Relaxed structures: La3Bi2Te

Films of La3Bi2Te were cut with (001), (010) or (100) faces. Each has the bulk's composition, and bare surfaces. Indices refer to the conventional cell of the ordered crystal (Immm). The in-plane lattice was held at the bulk's, and all atoms relaxed.

The (001) surface of La3Bi2Te (Immm), 13.8 Å film, relaxed in r2SCAN:
12
Lattice="4.6761 0 0 0 6.6031 0 0 0 24.4947" pbc="T T F"
Bi 0 3.302 6.3
La 0 0 6.651
La 2.338 3.302 8.656
Te 2.338 0 8.799
Bi 0 3.302 11.028
La 0 0 11.155
La 2.338 3.302 13.34
Bi 2.338 0 13.467
Te 0 3.302 15.696
La 0 0 15.838
La 2.338 3.302 17.844
Bi 2.338 0 18.194

The (001) surface of La3Bi2Te (Immm), 13.8 Å film, relaxed in PBEsol:
12
Lattice="4.6068 0 0 0 6.5014 0 0 0 24.4947" pbc="T T F"
Bi 0 3.251 6.381
La 0 0 6.751
La 2.303 3.251 8.728
Te 2.303 0 8.866
Bi 0 3.251 11.046
La 0 0 11.157
La 2.303 3.251 13.337
Bi 2.303 0 13.449
Te 0 3.251 15.628
La 0 0 15.767
La 2.303 3.251 17.744
Bi 2.303 0 18.113

The (010) surface of La3Bi2Te (Immm), 9.8 Å film, relaxed in r2SCAN:
18
Lattice="4.6761 0 0 0 14.0095 0 0 0 19.5014" pbc="T T F"
Bi 0 4.663 6.341
Bi 0 9.346 6.341
Te 0 0 6.37
La 2.338 2.381 6.591
La 2.338 7.005 6.575
La 2.338 11.629 6.591
La 0 0 9.751
Bi 2.338 2.334 9.751
La 0 4.664 9.751
Te 2.338 7.005 9.751
La 0 9.345 9.751
Bi 2.338 11.675 9.751
La 2.338 2.381 12.911
La 2.338 7.005 12.927
La 2.338 11.629 12.911
Te 0 0 13.131
Bi 0 4.663 13.161
Bi 0 9.346 13.161

The (010) surface of La3Bi2Te (Immm), 9.8 Å film, relaxed in PBEsol:
18
Lattice="4.6068 0 0 0 13.7809 0 0 0 19.5014" pbc="T T F"
Te 0 0 6.426
Bi 0 4.584 6.393
Bi 0 9.197 6.393
La 2.303 2.318 6.628
La 2.303 6.89 6.624
La 2.303 11.462 6.628
La 0 0 9.751
Bi 2.303 2.3 9.751
La 0 4.6 9.751
Te 2.303 6.89 9.751
La 0 9.181 9.751
Bi 2.303 11.481 9.751
La 2.303 2.318 12.874
La 2.303 6.89 12.878
La 2.303 11.462 12.874
Te 0 0 13.076
Bi 0 4.584 13.109
Bi 0 9.197 13.109

The (100) surface of La3Bi2Te (Immm), 9.2 Å film, relaxed in r2SCAN:
24
Lattice="14.0095 0 0 0 6.6031 0 0 0 19.9102" pbc="T T F"
Bi 2.352 0 6.301
Bi 11.657 0 6.301
Te 7.005 0 6.41
La 2.325 3.302 6.706
La 7.005 3.302 6.724
La 11.685 3.302 6.706
La 0 0 8.613
La 4.631 0 8.656
La 9.378 0 8.656
Bi 4.696 3.302 8.847
Bi 9.313 3.302 8.847
Te 0 3.302 8.86
Te 7.005 0 11.05
Bi 2.309 0 11.063
Bi 11.701 0 11.063
La 2.374 3.302 11.254
La 7.005 3.302 11.298
La 11.636 3.302 11.254
La 0 0 13.186
La 4.68 0 13.204
La 9.329 0 13.204
Te 0 3.302 13.501
Bi 4.653 3.302 13.609
Bi 9.357 3.302 13.609

The (100) surface of La3Bi2Te (Immm), 9.2 Å film, relaxed in PBEsol:
24
Lattice="13.7809 0 0 0 6.5014 0 0 0 19.9102" pbc="T T F"
Bi 2.313 0 6.35
Bi 11.468 0 6.35
Te 6.89 0 6.445
La 6.89 3.251 6.744
La 2.275 3.251 6.75
La 11.506 3.251 6.75
La 0 0 8.65
La 4.573 0 8.686
La 9.208 0 8.686
Te 0 3.251 8.894
Bi 4.619 3.251 8.87
Bi 9.162 3.251 8.87
Bi 2.272 0 11.04
Te 6.89 0 11.016
Bi 11.509 0 11.04
La 2.318 3.251 11.225
La 11.463 3.251 11.225
La 6.89 3.251 11.26
La 0 0 13.166
La 4.615 0 13.16
La 9.166 0 13.16
Te 0 3.251 13.465
Bi 4.578 3.251 13.56
Bi 9.203 3.251 13.56
